Relaxed structures: NbW3S8

In NbW3S8, every S atom was replaced by Se or Te. Each began in the structure of NbW3S8, and the atoms and the lattice relaxed within its symmetry.

NbW3Se8 (P-6m2), held on the lattice of NbW3S8, relaxed in rev-vdW-DF2 (VASP):
{"group": "P-6m2", "cell": {"a": 3.207, "c": 24.584}, "sites": [["Nb", "1b", 0, 0, 0.5], ["Se", "2g", 0, 0, 0.1807], ["Se", "2g", 0, 0, 0.3193], ["Se", "2i", "2/3", "1/3", 0.0693], ["Se", "2i", "2/3", "1/3", 0.4289], ["W", "1a", 0, 0, 0], ["W", "2i", "2/3", "1/3", 0.25]]}
